Relaxed structures: ScSbSeTe2

One point defect at a time was put into ScSbSeTe2: Se vacancy (next to 6 Sc); Te-on-Se antisite (next to 6 Sb); Te vacancy (next to 3 Sb). The perfect cell has 30 atoms. Its lattice was held, and the atoms relaxed.

ScSbSeTe2 (C2/m), relaxed in r2SCAN+D3(BJ):
{"group": "C2/m", "cell": {"a": 7.074, "b": 4.084, "c": 20.307, "beta": 96.67}, "sites": [["Sb", "4i", 0.1971, 0, 0.5912], ["Sc", "4i", 0.1942, 0.5, 0.0826], ["Se", "2a", 0, 0, 0], ["Se", "2d", 0, 0.5, 0.5], ["Te", "4i", 0.107, 0, 0.3211], ["Te", "4i", 0.1132, 0.5, 0.8394]]}

ScSbSeTe2 (started in C2/m), relaxed in rVV10 (doubtful: it relaxed to a cell whose proportions differ from the given one's by over 8%):
{"group": "R-3m", "cell": {"a": 4.154, "c": 60.613}, "sites": [["Sb", "6c", 0, 0, 0.1978], ["Sc", "6c", 0, 0, 0.3056], ["Se", "3a", 0, 0, 0], ["Se", "3b", 0, 0, 0.5], ["Te", "6c", 0, 0, 0.1057], ["Te", "6c", 0, 0, 0.3872]]}

A neutral Se vacancy (next to 6 Sc) in ScSbSeTe2 (C2/m), 30-atom cell, relaxed in r2SCAN+D3(BJ):
{"group": "C2/m", "cell": {"a": 7.074, "b": 12.252, "c": 20.307, "beta": 96.67}, "sites": [["Sb", "4i", 0.1972, 0, 0.5914], ["Sb", "8j", 0.197, 0.3333, 0.5913], ["Sc", "4i", 0.1806, 0.5, 0.0813], ["Sc", "8j", 0.2004, 0.1733, 0.0813], ["Se", "2d", 0, 0.5, 0.5], ["Se", "4g", 0, 0.3333, 0], ["Se", "4h", 0, 0.1667, 0.5], ["Te", "4i", 0.107, 0, 0.3211], ["Te", "4i", 0.1239, 0.5, 0.8425], ["Te", "8j", 0.107, 0.3334, 0.3208], ["Te", "8j", 0.1093, 0.1618, 0.8426]]}

A neutral Se vacancy (next to 6 Sc) in ScSbSeTe2 (C2/m), 30-atom cell, relaxed in rVV10 (doubtful: it relaxed to a cell whose proportions differ from the given one's by over 8%):
{"group": "C2/m", "cell": {"a": 7.195, "b": 12.462, "c": 20.346, "beta": 96.77}, "sites": [["Sb", "4i", 0.1982, 0, 0.5938], ["Sb", "8j", 0.1977, 0.3332, 0.5936], ["Sc", "4i", 0.1762, 0.5, 0.082], ["Sc", "8j", 0.2029, 0.1756, 0.082], ["Se", "2d", 0, 0.5, 0.5], ["Se", "4g", 0, 0.3333, 0], ["Se", "4h", 0, 0.1668, 0.5], ["Te", "4i", 0.1057, 0, 0.3172], ["Te", "4i", 0.1268, 0.5, 0.8419], ["Te", "8j", 0.1056, 0.3333, 0.3167], ["Te", "8j", 0.1076, 0.1603, 0.8419]]}

A neutral Te-on-Se antisite (next to 6 Sb) in ScSbSeTe2 (C2/m), 30-atom cell, relaxed in r2SCAN+D3(BJ):
{"group": "C2/m", "cell": {"a": 7.074, "b": 12.252, "c": 20.307, "beta": 96.67}, "sites": [["Sb", "4i", 0.1915, 0, 0.5948], ["Sb", "8j", 0.2017, 0.3299, 0.5948], ["Sc", "4i", 0.1944, 0.5, 0.0822], ["Sc", "8j", 0.1939, 0.1668, 0.0822], ["Se", "2a", 0, 0, 0], ["Se", "4g", 0, 0.3332, 0], ["Se", "4h", 0, 0.1667, 0.5], ["Te", "2d", 0, 0.5, 0.5], ["Te", "4i", 0.1119, 0, 0.3175], ["Te", "4i", 0.1133, 0.5, 0.8403], ["Te", "8j", 0.1028, 0.3364, 0.3175], ["Te", "8j", 0.1132, 0.1666, 0.8397]]}

A neutral Te-on-Se antisite (next to 6 Sb) in ScSbSeTe2 (C2/m), 30-atom cell, relaxed in rVV10 (doubtful: it relaxed to a cell whose proportions differ from the given one's by over 8%):
{"group": "C2/m", "cell": {"a": 7.195, "b": 12.462, "c": 20.346, "beta": 96.77}, "sites": [["Sb", "4i", 0.1921, 0, 0.5971], ["Sb", "8j", 0.2025, 0.3299, 0.5971], ["Sc", "4i", 0.1947, 0.5, 0.0825], ["Sc", "8j", 0.194, 0.1669, 0.0825], ["Se", "2a", 0, 0, 0], ["Se", "4g", 0, 0.3332, 0], ["Se", "4h", 0, 0.1667, 0.5], ["Te", "2d", 0, 0.5, 0.5], ["Te", "4i", 0.1104, 0, 0.3136], ["Te", "4i", 0.1131, 0.5, 0.8396], ["Te", "8j", 0.1016, 0.3362, 0.3136], ["Te", "8j", 0.113, 0.1666, 0.8389]]}

A neutral Te vacancy (next to 3 Sb) in ScSbSeTe2 (C2/m), 30-atom cell, relaxed in r2SCAN+D3(BJ):
29
Lattice="-6.1261 3.5369 0 0 7.0738 0 0 2.3579 -20.1693" pbc="T T T"
Sc -2.043 3.521 -18.535
Sc -4.082 7.053 -18.536
Sc -0.004 7.053 -18.536
Te -4.087 4.695 -16.961
Te -6.124 8.232 -16.961
Te -2.043 8.235 -16.952
Te -0.012 2.346 -13.677
Te -2.041 5.859 -13.66
Te -4.071 9.42 -13.676
Sb -4.138 7.045 -11.934
Sb -6.07 10.581 -11.934
Sb -2.041 3.611 -11.81
Se -4.104 4.732 -10.109
Se -6.106 8.27 -10.108
Se -2.041 8.124 -9.922
Sb -2.04 5.927 -8.271
Sb -0.25 2.476 -8.097
Sb -3.831 9.549 -8.095
Te -4.096 7.133 -6.515
Te -6.113 10.669 -6.515
Te -4.079 4.7 -3.285
Te -0.007 4.7 -3.285
Te -2.043 8.246 -3.279
Sc -6.122 5.878 -1.709
Sc -2.043 5.887 -1.707
Sc -4.09 9.415 -1.709
Se -2.043 3.522 -0.033
Se -4.085 7.057 -0.035
Se -0.001 7.057 -0.035

A neutral Te vacancy (next to 3 Sb) in ScSbSeTe2 (C2/m), 30-atom cell, relaxed in rVV10 (doubtful: it relaxed to a cell whose proportions differ from the given one's by over 8%):
29
Lattice="-6.2312 3.5976 0 0 7.1952 0 0 2.3984 -20.2045" pbc="T T T"
Sc -2.075 3.584 -18.556
Sc -4.148 7.173 -18.558
Sc -0.002 7.173 -18.558
Te -4.156 4.776 -16.97
Te -6.226 8.374 -16.97
Te -2.075 8.377 -16.962
Te -0.017 2.387 -13.772
Te -2.078 5.961 -13.764
Te -4.138 9.583 -13.772
Sb -4.194 7.174 -11.992
Sb -6.193 10.771 -11.992
Sb -2.079 3.655 -11.877
Se -4.189 4.811 -10.1
Se -6.199 8.409 -10.096
Se -2.078 8.28 -9.956
Sb -2.08 5.995 -8.225
Sb -0.236 2.533 -8.072
Sb -3.93 9.725 -8.076
Te -4.166 7.244 -6.442
Te -6.225 10.842 -6.442
Te -4.145 4.782 -3.311
Te -0.006 4.782 -3.31
Te -2.075 8.39 -3.305
Sc -6.222 5.98 -1.725
Sc -2.075 5.991 -1.722
Sc -4.16 9.578 -1.724
Se -2.075 3.583 -0.032
Se -4.152 7.179 -0.035
Se -6.229 10.776 -0.035
